Relaxed structures: InGaAlN3

Hydrostatic pressure was applied to InGaAlN3. The atoms and the lattice relaxed at each pressure.

InGaAlN3 (P3m1), relaxed in PBE (Quantum ESPRESSO):
{"group": "P3m1", "cell": {"a": 3.297, "c": 16.23}, "sites": [["Al", "1a", 0, 0, 0.4967], ["Al", "1a", 0, 0, 0.8371], ["Ga", "1c", "2/3", "1/3", 0.341], ["Ga", "1c", "2/3", "1/3", 0.9933], ["In", "1a", 0, 0, 0.1672], ["In", "1c", "2/3", "1/3", 0.6671], ["N", "1a", 0, 0, 0.3023], ["N", "1a", 0, 0, 0.6126], ["N", "1a", 0, 0, 0.9542], ["N", "1c", "2/3", "1/3", 0.1132], ["N", "1c", "2/3", "1/3", 0.4626], ["N", "1c", "2/3", "1/3", 0.8029]]}

InGaAlN3 (P3m1), at 1.5 GPa, relaxed in PBE (Quantum ESPRESSO):
{"group": "P3m1", "cell": {"a": 3.286, "c": 16.186}, "sites": [["Al", "1a", 0, 0, 0.4966], ["Al", "1a", 0, 0, 0.8371], ["Ga", "1c", "2/3", "1/3", 0.341], ["Ga", "1c", "2/3", "1/3", 0.9933], ["In", "1a", 0, 0, 0.1673], ["In", "1c", "2/3", "1/3", 0.6673], ["N", "1a", 0, 0, 0.3023], ["N", "1a", 0, 0, 0.6125], ["N", "1a", 0, 0, 0.9541], ["N", "1c", "2/3", "1/3", 0.1131], ["N", "1c", "2/3", "1/3", 0.4626], ["N", "1c", "2/3", "1/3", 0.8029]]}

InGaAlN3 (P3m1), at 3 GPa, relaxed in PBE (Quantum ESPRESSO):
{"group": "P3m1", "cell": {"a": 3.276, "c": 16.143}, "sites": [["Al", "1a", 0, 0, 0.4965], ["Al", "1a", 0, 0, 0.8371], ["Ga", "1c", "2/3", "1/3", 0.3409], ["Ga", "1c", "2/3", "1/3", 0.9932], ["In", "1a", 0, 0, 0.1674], ["In", "1c", "2/3", "1/3", 0.6674], ["N", "1a", 0, 0, 0.3023], ["N", "1a", 0, 0, 0.6124], ["N", "1a", 0, 0, 0.9541], ["N", "1c", "2/3", "1/3", 0.113], ["N", "1c", "2/3", "1/3", 0.4625], ["N", "1c", "2/3", "1/3", 0.803]]}

InGaAlN3 (P3m1), at 6 GPa, relaxed in PBE (Quantum ESPRESSO):
{"group": "P3m1", "cell": {"a": 3.256, "c": 16.062}, "sites": [["Al", "1a", 0, 0, 0.4964], ["Al", "1a", 0, 0, 0.8371], ["Ga", "1c", "2/3", "1/3", 0.3409], ["Ga", "1c", "2/3", "1/3", 0.9932], ["In", "1a", 0, 0, 0.1677], ["In", "1c", "2/3", "1/3", 0.6676], ["N", "1a", 0, 0, 0.3023], ["N", "1a", 0, 0, 0.6123], ["N", "1a", 0, 0, 0.9541], ["N", "1c", "2/3", "1/3", 0.1129], ["N", "1c", "2/3", "1/3", 0.4625], ["N", "1c", "2/3", "1/3", 0.803]]}
